Monoclinic La3Rh2In3 from first principles

The starting structure is a calculated one from the Open Quantum Materials Database.

How was it computed?
Structure relaxed by r2SCAN in our DFT code. Also run on that structure: the hybrid HSE06 (our DFT code). Relaxed separately: PBEsol (our DFT code) and the machine-learned potential PET-OMAD-S.

Computing times, on virtual CPUs of a shared AMD EPYC server
Method | k-points | One run
r2SCAN (our DFT code) | 8×8×7 | 86 s on 2 CPUs
r2SCAN (VASP) | 8×8×7 | not given
PBEsol (our DFT code) | 8×8×7 | 1.8 min on 1 CPU
HSE06 (our DFT code) | 8×8×7 | 60 s on 16 CPUs
HSEsol (our DFT code) | 8×8×7 | 53 s on 16 CPUs
PET-OMAD-S | n/a | under 1 s on 1 CPU
One run is the wall time to compute the 8-atom cell from scratch, at fixed geometry with those k-points, plus any analysis of its bands, orbitals and charges, which differs between methods.

HSE06 tends to make a metal's bands too wide and its moments too large, so a GGA is often nearer to measurement. The density of states is a broadened average over interpolated bands, and can be 20% or more from the value at the Fermi level itself.

What does the calculation predict?
Property | Method and value
Formation energy (eV/atom) | r2SCAN gives −0.794, PBEsol gives −0.672, PET-OMAD-S gives −0.720
Volume per atom (Å³) | r2SCAN gives 26.13, PBEsol gives 25.09, PET-OMAD-S gives 25.08
Bulk modulus (GPa) | PBEsol gives 67, PET-OMAD-S gives 67
Density of states at E_F (states/eV per atom) | r2SCAN gives 0.49, HSE06 gives 0.40, PBEsol gives 0.56
Shear modulus (GPa) | PBEsol gives 33, PET-OMAD-S gives 31
Debye temperature from elasticity (K) | PBEsol gives 230, PET-OMAD-S gives 225
Highest phonon at Γ (cm⁻¹) | PBEsol gives 204, PET-OMAD-S gives 196

It has no band gap in r2SCAN. It has none in HSE06 or HSEsol either.

What is known of its stability?
At 0 K, PBEsol finds no imaginary vibration at the zone centre.

Where are the atoms?
data_La3Rh2In3
_symmetry_space_group_name_H-M 'C2/m'
_symmetry_Int_Tables_number 12
_cell_length_a 16.868
_cell_length_b 4.849
_cell_length_c 5.181
_cell_angle_alpha 90
_cell_angle_beta 99.32
_cell_angle_gamma 90
loop_
_atom_site_label
_atom_site_fract_x
_atom_site_fract_y
_atom_site_fract_z
Rh1 0.2106 0 0.1075
In1 0 0.5 0.5
In2 0.6375 0 0.0516
La1 0 0 0
La2 0.1674 0 0.5778